Computed properties of YCu3B2 (P6/mmm)

YCu3B2 was modelled from YRh3B2 (P6/mmm) by replacing Rh by Cu.

How was it computed?
VASP relaxed the cell in r2SCAN, with PBE PAW potentials (B, Cu, Y_sv), a 520 eV cutoff, Gaussian smearing of 0.1 eV. A copy was also relaxed with the hybrid HSE06 (VASP) and PBEsol (VASP).

Computing times, on virtual CPUs of a shared Intel Xeon server
Method | k-points | One run
r2SCAN (VASP) | 8×8×13 | 5.2 min on 1 CPU
PBEsol (VASP) | 8×8×13 | 69 s on 1 CPU
v2-sregTM (VASP) | 8×8×13 | 3 min on 2 CPUs
r2SCAN+rVV10 (VASP) | 8×8×13 | 5.5 min on 2 CPUs
HSE06 (VASP) | 6×6×10 | 16 min on 16 CPUs
RPA@r2SCAN (VASP) | n/a | 55 min on 16 CPUs
One run is the wall time to compute the 6-atom cell from scratch, at fixed geometry with those k-points, plus any analysis of its bands, orbitals and charges, which differs between methods. HSE06 (VASP) takes its exact exchange from every second k-point along each axis. The RPA's time for a cell covers about twenty starts of its program, on the primitive cell and several k-meshes, which count as one run.

A machine-learned potential finds that this structure, once disturbed, distorts and gains at least 55 meV per atom. HSE06 tends to make a metal's bands too wide and its moments too large, so a GGA is often nearer to measurement. The density of states is a broadened average over interpolated bands, and can be 20% or more from the value at the Fermi level itself.

Where are the atoms?
data_YCu3B2
_symmetry_space_group_name_H-M 'P6/mmm'
_symmetry_Int_Tables_number 191
_cell_length_a 5.05
_cell_length_b 5.05
_cell_length_c 3.244
_cell_angle_alpha 90
_cell_angle_beta 90
_cell_angle_gamma 120
loop_
_atom_site_label
_atom_site_fract_x
_atom_site_fract_y
_atom_site_fract_z
B1 0.3333 0.6667 0
Y1 0 0 0
Cu1 0 0.5 0.5

What is known of its stability?
At 0 K, PBEsol finds no imaginary vibration at the zone centre. In r2SCAN it is unstable against its elements. The RPA's numerical error is about 5 meV per atom in a crystal with a clear gap and 15 in one without, or at times three times that, so it doesn't resolve smaller differences. In RPA@r2SCAN (VASP), at the r2SCAN geometry, this crystal's formation energy from the elements is 0.049 eV/atom.

What does the calculation predict?
Property | Method and value
Formation energy (eV/atom) | r2SCAN gives 0.024, HSE06 gives 0.118, PBEsol gives 0.000
Volume per atom (Å³) | r2SCAN gives 11.94, HSE06 gives 12.05, PBEsol gives 11.71
Bulk modulus (GPa) | r2SCAN gives 159, PBEsol gives 164
Density of states at E_F (states/eV per atom) | r2SCAN gives 0.46, HSE06 gives 0.31, PBEsol gives 0.55

It has no band gap in r2SCAN. It has none in HSE06 either. Local-orbital vdW-DF2 in the program SIESTA disagrees on the volume per atom, giving 13.03 Å³.